Relaxed structures: CaPd2Ge2

In CaPd2Ge2, one Ge atom in 10 was replaced by As, Sn or Pb. All runs used one cell of 25 atoms, in which the atoms and the lattice relaxed.

As substituting for Ge in CaPd2Ge2 (I4/mmm), 1 in 10, relaxed in r2SCAN (VASP):
{"group": "I4", "cell": {"a": 9.636, "c": 10.126}, "sites": [["As", "2a", 0, 0, 0.8152], ["Ca", "2a", 0, 0, 0.2012], ["Ca", "8c", 0.0998, 0.7015, 0.7], ["Ge", "2a", 0, 0, 0.5681], ["Ge", "8c", 0.0984, 0.7, 0.0777], ["Ge", "8c", 0.0999, 0.6995, 0.3251], ["Pd", "4b", 0, 0.5, 0.4509], ["Pd", "8c", 0.1004, 0.1993, 0.9508], ["Pd", "8c", 0.1017, 0.2025, 0.4498]]}

As substituting for Ge in CaPd2Ge2 (I4/mmm), 1 in 10, relaxed in PBE (Quantum ESPRESSO):
{"group": "I4", "cell": {"a": 9.756, "c": 10.151}, "sites": [["As", "2a", 0, 0, 0.8162], ["Ca", "2a", 0, 0, 0.2013], ["Ca", "8c", 0.0999, 0.7014, 0.6998], ["Ge", "2a", 0, 0, 0.5668], ["Ge", "8c", 0.0981, 0.7, 0.077], ["Ge", "8c", 0.1003, 0.6994, 0.3263], ["Pd", "4b", 0, 0.5, 0.451], ["Pd", "8c", 0.1003, 0.1984, 0.9507], ["Pd", "8c", 0.1016, 0.2029, 0.4498]]}

Sn substituting for Ge in CaPd2Ge2 (I4/mmm), 1 in 10, relaxed in r2SCAN (VASP):
{"group": "I4", "cell": {"a": 9.741, "c": 10.134}, "sites": [["Ca", "2a", 0, 0, 0.1969], ["Ca", "8c", 0.099, 0.6981, 0.7007], ["Ge", "2a", 0, 0, 0.5721], ["Ge", "8c", 0.0946, 0.7018, 0.3215], ["Ge", "8c", 0.102, 0.6995, 0.0725], ["Pd", "4b", 0, 0.5, 0.4477], ["Pd", "8c", 0.1008, 0.1967, 0.448], ["Pd", "8c", 0.1071, 0.2179, 0.957], ["Sn", "2a", 0, 0, 0.837]]}

Sn substituting for Ge in CaPd2Ge2 (I4/mmm), 1 in 10, relaxed in PBE (Quantum ESPRESSO):
{"group": "I4", "cell": {"a": 9.913, "c": 10.073}, "sites": [["Ca", "2a", 0, 0, 0.1968], ["Ca", "8c", 0.0981, 0.7001, 0.7025], ["Ge", "2a", 0, 0, 0.5787], ["Ge", "8c", 0.0897, 0.7036, 0.3203], ["Ge", "8c", 0.1031, 0.6996, 0.0674], ["Pd", "4b", 0, 0.5, 0.4455], ["Pd", "8c", 0.1018, 0.1921, 0.4491], ["Pd", "8c", 0.1096, 0.2245, 0.9568], ["Sn", "2a", 0, 0, 0.849]]}

Pb substituting for Ge in CaPd2Ge2 (I4/mmm), 1 in 10, relaxed in r2SCAN (VASP):
{"group": "I4", "cell": {"a": 9.874, "c": 10.0}, "sites": [["Ca", "2a", 0, 0, 0.1968], ["Ca", "8c", 0.0969, 0.7, 0.7036], ["Ge", "2a", 0, 0, 0.575], ["Ge", "8c", 0.0874, 0.7046, 0.3187], ["Ge", "8c", 0.1026, 0.7001, 0.0656], ["Pb", "2a", 0, 0, 0.8536], ["Pd", "4b", 0, 0.5, 0.4437], ["Pd", "8c", 0.1022, 0.1913, 0.4482], ["Pd", "8c", 0.1141, 0.2327, 0.9606]]}

Pb substituting for Ge in CaPd2Ge2 (I4/mmm), 1 in 10, relaxed in PBE (Quantum ESPRESSO):
{"group": "I4", "cell": {"a": 10.024, "c": 9.978}, "sites": [["Ca", "2a", 0, 0, 0.1991], ["Ca", "8c", 0.0959, 0.7008, 0.7042], ["Ge", "2a", 0, 0, 0.5772], ["Ge", "8c", 0.0847, 0.7053, 0.3184], ["Ge", "8c", 0.1031, 0.7004, 0.0627], ["Pb", "2a", 0, 0, 0.859], ["Pd", "4b", 0, 0.5, 0.4429], ["Pd", "8c", 0.1033, 0.1895, 0.4489], ["Pd", "8c", 0.1149, 0.2353, 0.9606]]}
